Relaxed structures: SbSeCl

In SbSeCl, every Se atom was replaced by S or Te. Each began in the structure of SbSeCl, and the atoms and the lattice relaxed within its symmetry.

SbSeCl (C2/m), relaxed in r2SCAN+D3(BJ) (our DFT code):
{"group": "C2/m", "cell": {"a": 12.426, "b": 3.949, "c": 8.419, "beta": 126.99}, "sites": [["Cl", "4i", 0.062, 0.5, 0.8463], ["Sb", "4i", 0.1329, 0, 0.2539], ["Se", "4i", 0.1726, 0, 0.5965]]}

SbSeCl (C2/m), relaxed in HSE06+D3(BJ) (VASP):
{"group": "C2/m", "cell": {"a": 12.096, "b": 3.888, "c": 8.199, "beta": 126.65}, "sites": [["Cl", "4i", 0.0664, 0.5, 0.8509], ["Sb", "4i", 0.1327, 0, 0.2493], ["Se", "4i", 0.17, 0, 0.5966]]}

SbSCl (C2/m), relaxed in r2SCAN+D3(BJ) (our DFT code):
{"group": "C2/m", "cell": {"a": 11.818, "b": 3.875, "c": 8.334, "beta": 126.6}, "sites": [["Cl", "4i", 0.0665, 0.5, 0.8469], ["S", "4i", 0.171, 0, 0.5817], ["Sb", "4i", 0.1393, 0, 0.2599]]}

SbSCl (C2/m), relaxed in rVV10 (VASP):
{"group": "C2/m", "cell": {"a": 11.73, "b": 3.932, "c": 8.263, "beta": 125.11}, "sites": [["Cl", "4i", 0.0716, 0.5, 0.8534], ["S", "4i", 0.168, 0, 0.5853], ["Sb", "4i", 0.1418, 0, 0.258]]}

SbSCl (C2/m), relaxed in HSE06+D3(BJ) (VASP):
{"group": "C2/m", "cell": {"a": 11.529, "b": 3.824, "c": 8.119, "beta": 126.36}, "sites": [["Cl", "4i", 0.0703, 0.5, 0.8505], ["S", "4i", 0.1692, 0, 0.5822], ["Sb", "4i", 0.1391, 0, 0.2553]]}

SbTeCl (C2/m), relaxed in r2SCAN+D3(BJ) (our DFT code):
{"group": "C2/m", "cell": {"a": 13.285, "b": 4.111, "c": 8.538, "beta": 127.0}, "sites": [["Cl", "4i", 0.0537, 0.5, 0.8405], ["Sb", "4i", 0.125, 0, 0.2457], ["Te", "4i", 0.1794, 0, 0.6224]]}

SbTeCl (C2/m), relaxed in rVV10 (VASP):
{"group": "C2/m", "cell": {"a": 13.15, "b": 4.186, "c": 8.522, "beta": 125.84}, "sites": [["Cl", "4i", 0.0608, 0.5, 0.8458], ["Sb", "4i", 0.1245, 0, 0.2455], ["Te", "4i", 0.1775, 0, 0.6291]]}

SbTeCl (C2/m), relaxed in HSE06+D3(BJ) (VASP):
{"group": "C2/m", "cell": {"a": 12.88, "b": 4.034, "c": 8.282, "beta": 126.43}, "sites": [["Cl", "4i", 0.0583, 0.5, 0.8448], ["Sb", "4i", 0.1253, 0, 0.2414], ["Te", "4i", 0.1755, 0, 0.6222]]}

SbTeCl (C2/m), relaxed in LDA (CP2K):
{"group": "C2/m", "cell": {"a": 12.935, "b": 4.069, "c": 8.125, "beta": 125.36}, "sites": [["Cl", "4i", 0.0538, 0.5, 0.8394], ["Sb", "4i", 0.128, 0, 0.2409], ["Te", "4i", 0.176, 0, 0.6303]]}

SbTeCl (C2/m), held on the lattice of SbSeCl, relaxed in r2SCAN+D3(BJ) (our DFT code):
{"group": "C2/m", "cell": {"a": 12.428, "b": 3.949, "c": 8.42, "beta": 127.0}, "sites": [["Cl", "4i", 0.0802, 0.5, 0.8646], ["Sb", "4i", 0.1181, 0, 0.2408], ["Te", "4i", 0.1717, 0, 0.6188]]}

SbTeCl (C2/m), held on the lattice of SbSeCl, relaxed in rVV10 (VASP):
{"group": "C2/m", "cell": {"a": 12.34, "b": 4.015, "c": 8.358, "beta": 125.47}, "sites": [["Cl", "4i", 0.0841, 0.5, 0.8686], ["Sb", "4i", 0.1192, 0, 0.2398], ["Te", "4i", 0.1701, 0, 0.625]]}

SbTeCl (C2/m), held on the lattice of SbSeCl, relaxed in HSE06+D3(BJ) (VASP):
{"group": "C2/m", "cell": {"a": 12.103, "b": 3.89, "c": 8.198, "beta": 126.66}, "sites": [["Cl", "4i", 0.0835, 0.5, 0.8682], ["Sb", "4i", 0.1177, 0, 0.2378], ["Te", "4i", 0.1696, 0, 0.62]]}
